Sc2TiVTe8 (C2/m)

This crystal was derived from ScTiTe4 (P2/m) by replacing 50% of the Ti by V in an ordered pattern.

r2SCAN+D3(BJ): meta-GGA DFT (our DFT code), gave the structure
HSE06+D3(BJ): hybrid DFT (our DFT code), relaxed for itself
rVV10: plane-wave DFT (our DFT code), relaxed for itself

Computing times, on virtual CPUs of a shared AMD EPYC server
Method | k-points | One run
r2SCAN+D3(BJ) (our DFT code) | 5×5×5 | 3 min on 2 CPUs
rVV10 (our DFT code) | 5×5×5 | 88 s on 2 CPUs
r2SCAN (VASP) | 5×5×5 | not given
MS-B86bl (VASP) | 5×5×5 | not given
HSE06+D3(BJ) (our DFT code) | 5×5×5 | 1.7 min on 16 CPUs
PBEsol+DMFT (w2dynamics) | 6×6×6 | not given
One run is the wall time to compute the 12-atom cell from scratch, at fixed geometry with those k-points, plus any analysis of its bands, orbitals and charges, which differs between methods. DMFT's k-points and times are for primitive cells, which can have fewer atoms, and one run covers its bands and all the iterations of its loop.

r2SCAN+D3(BJ) tends to overstate a metal's moments. HSE06+D3(BJ) (our DFT code): In tests on layered crystals, this functional made a layer's own lattice about 1% too small, and put the layers about 3% too close. HSE06+D3(BJ) tends to make a metal's bands too wide and its moments too large, so a GGA is often nearer to measurement. Bulk Sc2TiVTe8 was computed with parallel spins. At its relaxed geometry under rVV10, the lower of two antiparallel starts ends within 15 meV per magnetic atom, so the true order is left open. That test may not hold for r2SCAN+D3(BJ), which finds much larger moments.

The crystal is monoclinic, C2/m (No. 12), with a = 13.000 Å, b = 7.649 Å, c = 9.322 Å, β = 133.4°. Its sites are Sc 4e (1/4, 1/4, 0); V 2c (0, 0, 1/2); Ti 2d (0, 1/2, 1/2); Te 8j (0.2950, 0.252, 0.347), 4i (0.0270, 0, 0.819), 4i (0.4735, 0, 0.180).

Formation energy (eV/atom): r2SCAN+D3(BJ) gives −0.849, HSE06+D3(BJ) gives −0.868, rVV10 gives −0.670
Spin moment per atom (μB): r2SCAN+D3(BJ) gives 0.07, HSE06+D3(BJ) gives 0.10, rVV10 gives 0.06
Volume per atom (Å³): r2SCAN+D3(BJ) gives 28.04, HSE06+D3(BJ) gives 25.75, rVV10 gives 29.00
Bulk modulus (GPa): rVV10 gives 34

It has no band gap in r2SCAN+D3(BJ), and the states at the Fermi level are mainly Te p and V d. It has none in HSE06+D3(BJ) either. r2SCAN-L in the program VASP has no result, as it failed a test of convergence. Dynamical mean-field theory (PBEsol+DMFT in w2dynamics; U = 3.7 eV and J = 0.57 eV on Ti d; U = 4.9 eV and J = 0.64 eV on V d; a static U of 2 eV on Te p) describes the paramagnet at 600 K. Such results depend on U and J, and some true Mott insulators stay metals. The paramagnet is a Fermi liquid. It has a mass enhancement of 1.5 and unscreened d moments of up to 1.0 μB.

At 0 K, r2SCAN+D3(BJ) finds no imaginary vibration at the zone centre.